Relaxed structures from a DFT study of interstitial Ta in Ga2O3 (R-3c)

They can include metastable forms and reference structures, such as a clean host or a free molecule. Learned potentials proposed many of the starting structures, and made any amorphous part.

A periodic cell (Ga32O48Ta, charge +1), relaxed in DD-RSH-CAM:
81
Lattice="-4.9855 -8.6352 0 -9.971 0 0 -4.9855 -2.8784 -8.9624" pbc="T T T"
Ga -9.969 -8.658 -8.692
Ga -12.479 -4.312 -8.692
Ga -7.464 -4.313 -8.696
Ga -14.949 -8.625 -8.235
O -8.986 -10.092 -7.868
O -9.178 -7.068 -7.931
O -11.512 -5.792 -7.926
O -14.209 -4.448 -7.863
O -9.23 -4.406 -7.931
O -6.717 -2.74 -7.879
O -13.927 -10.081 -7.801
O -16.718 -8.805 -7.802
O -11.653 -8.732 -7.77
O -14.214 -7.012 -7.78
O -6.548 -5.735 -7.781
O -11.704 -2.808 -7.776
Ga -4.988 -2.883 -7.056
Ga -12.476 -7.173 -7.028
Ga -7.491 -7.228 -7.047
Ga -9.934 -2.872 -7.04
Ga -9.973 -5.752 -6.81
Ga -17.453 -10.118 -6.44
Ga -12.426 -10.058 -6.443
Ga -14.978 -5.733 -6.429
O -8.195 -8.522 -5.669
O -8.453 -2.838 -5.661
O -15.694 -10.212 -5.622
O -10.717 -10.241 -5.623
O -13.207 -8.488 -5.61
O -15.948 -7.195 -5.609
O -13.235 -5.911 -5.639
O -8.341 -5.802 -5.555
O -5.732 -4.177 -5.616
O -13.461 -2.881 -5.613
O -10.813 -7.134 -5.55
O -10.733 -4.347 -5.544
Ga -9.898 -8.754 -4.838
Ga -14.95 -8.628 -4.773
Ga -12.577 -4.323 -4.806
Ga -7.427 -4.202 -4.819
Ga -12.578 -7.275 -4.186
Ga -7.332 -7.247 -4.197
Ta -9.943 -5.775 -4.186
Ga -4.988 -2.888 -4.195
Ga -9.999 -2.713 -4.198
O -9.118 -7.45 -3.534
O -11.842 -5.642 -3.485
O -8.966 -4.167 -3.537
O -6.47 -8.684 -3.373
O -11.475 -8.62 -3.382
O -14.256 -7.321 -3.367
O -6.748 -5.613 -3.377
O -4.036 -4.314 -3.374
O -11.705 -3.027 -3.385
O -6.711 -2.994 -3.371
O -4.234 -1.342 -3.372
O -9.193 -1.244 -3.366
Ga -2.492 -1.454 -2.551
Ga -5.001 -5.755 -2.544
Ga -7.477 -1.429 -2.547
Ga -9.984 -8.688 -1.967
Ga -12.498 -4.307 -1.954
Ga -7.442 -4.301 -1.952
Ga -14.959 -8.636 -1.924
Ga -9.974 -5.761 -1.805
O -8.239 -8.742 -1.173
O -5.719 -4.467 -1.165
O -8.264 -2.765 -1.159
O -3.245 -2.727 -1.166
O -5.996 -1.46 -1.163
O -13.221 -8.78 -1.12
O -5.742 -7.064 -1.129
O -13.43 -5.777 -1.145
O -10.961 -1.438 -1.123
O -10.725 -7.234 -0.965
O -8.334 -5.669 -0.939
O -10.859 -4.386 -0.941
Ga -4.983 -2.884 -0.499
Ga -12.495 -7.221 -0.285
Ga -7.451 -7.222 -0.292
Ga -9.973 -2.84 -0.281
